Orthorhombic Pb2CGe from first principles

This crystal was built from Si2CGe (Pmn21; itself made from SiC by substitution) by replacing Si by Pb.

How was it computed?
We optimised the atoms and lattice with plane-wave LDA in GPAW, keeping the symmetry. For comparison we relaxed it with the machine-learned potential PET-MAD-S 1.6.

Computing times, on virtual CPUs of a shared server
Method | k-points | One run
LDA (GPAW) | 10×5×7 | 2.9 min on 8 CPUs
TPSS (VASP) | 10×5×7 | not given
PET-MAD-S 1.6 | n/a | under 1 s on 1 CPU
One run is the wall time to compute the 8-atom cell from scratch, at fixed geometry with those k-points, plus any analysis of its bands, orbitals and charges, which differs between methods.

The density of states is a broadened average over interpolated bands, and can be 20% or more from the value at the Fermi level itself. The formation energy's elemental references include diamond-cubic C.

Where are the atoms?
The crystal is orthorhombic (Pmn21). Its primitive cell in fractional coordinates:
a, b, c = 3.974, 8.219, 5.723 Å; α, β, γ = 90°, 90°, 90°
C 0 0.8995 0.9945
C 0.5 0.1005 0.4945
Pb 0.5 0.9011 0.2139
Pb 0 0.0989 0.7139
Pb 0.5 0.3399 0.2977
Pb 0 0.6601 0.7977
Ge 0 0.3644 0.9939
Ge 0.5 0.6356 0.4939

What is known of its stability?
At 0 K, PET-MAD-S 1.6 finds no imaginary vibration in a supercell of 32 atoms. In LDA it is unstable against its elements.

What does the calculation predict?
Property | Method and value
Formation energy (eV/atom) | LDA gives 0.950, PET-MAD-S 1.6 gives 0.912
Volume per atom (Å³) | LDA gives 23.37, PET-MAD-S 1.6 gives 24.76
Bulk modulus (GPa) | PET-MAD-S 1.6 gives 56
Density of states at E_F (states/eV per atom) | LDA gives 0.14

It has no band gap in LDA.